Hf3TiCu2 (Amm2)

Hf3TiCu2 was derived from Nb2Ru (I4/mmm) by replacing Nb by Hf, then replacing 25% of the Hf by Ti in an ordered pattern, then replacing Ru by Cu.

PBEsol: plane-wave DFT (GPAW), gave the structure
HSE06: hybrid DFT (VASP), at the PBEsol geometry
PET-OMat-S: machine-learned potential, relaxed for itself
r2SCAN: meta-GGA DFT (VASP), relaxed for itself

Computing times, on virtual CPUs of a shared Intel Xeon server
Method | k-points | One run
PBEsol (GPAW) | 8×8×8 | 1.7 min on 8 CPUs
r2SCAN (VASP) | 8×8×8 | not given
rMS-RPBEl (VASP) | 8×8×8 | not given
HSE06 (VASP) | 8×8×8 | not given
PET-OMat-S | n/a | under 1 s on 1 CPU
PBEsol+DMFT (w2dynamics) | 8×8×8 | not given
One run is the wall time to compute the 6-atom cell from scratch, at fixed geometry with those k-points, plus any analysis of its bands, orbitals and charges, which differs between methods. HSE06 (VASP) takes its exact exchange from every second k-point along each axis. DMFT's k-points and times are for primitive cells, which can have fewer atoms, and one run covers its bands and all the iterations of its loop.

HSE06 tends to make a metal's bands too wide and its moments too large, so a GGA is often nearer to measurement. The density of states is a broadened average over interpolated bands, and can be 20% or more from the value at the Fermi level itself.

The crystal is orthorhombic (Amm2). Its primitive cell in extended XYZ format, in Å:
6
Lattice="3.0919 3.0919 0 3.0841 -3.0841 0 1.546 1.546 -5.4654" pbc="T T T"
Ti 4.634 1.55 -1.729
Hf 1.546 1.546 -1.662
Hf 3.092 3.092 -3.711
Hf 3.088 0.004 -3.737
Cu 3.092 3.092 -0.048
Cu 3.088 0.004 -0.044

Property | PBEsol | HSE06 | PET-OMat-S | r2SCAN
Formation energy (eV/atom) | −0.137 | n/a | −0.136 | −0.133
Volume per atom (Å³) | 17.37 | n/a | 17.93 | 17.67
Bulk modulus (GPa) | n/a | n/a | 114 | n/a
Density of states at E_F (states/eV per atom) | 0.56 | 0.38 | n/a | 0.49

It has no band gap in PBEsol. It has none in HSE06 either. Dynamical mean-field theory (PBEsol+DMFT in w2dynamics; U = 3.7 eV and J = 0.57 eV on Ti d) describes the paramagnet at 600 K. Such results depend on U and J. The paramagnet is a Fermi liquid. It has a mass enhancement of 1.0 and no large unscreened d moment.

At 0 K, PET-OMat-S finds no imaginary vibration in a supercell of 48 atoms.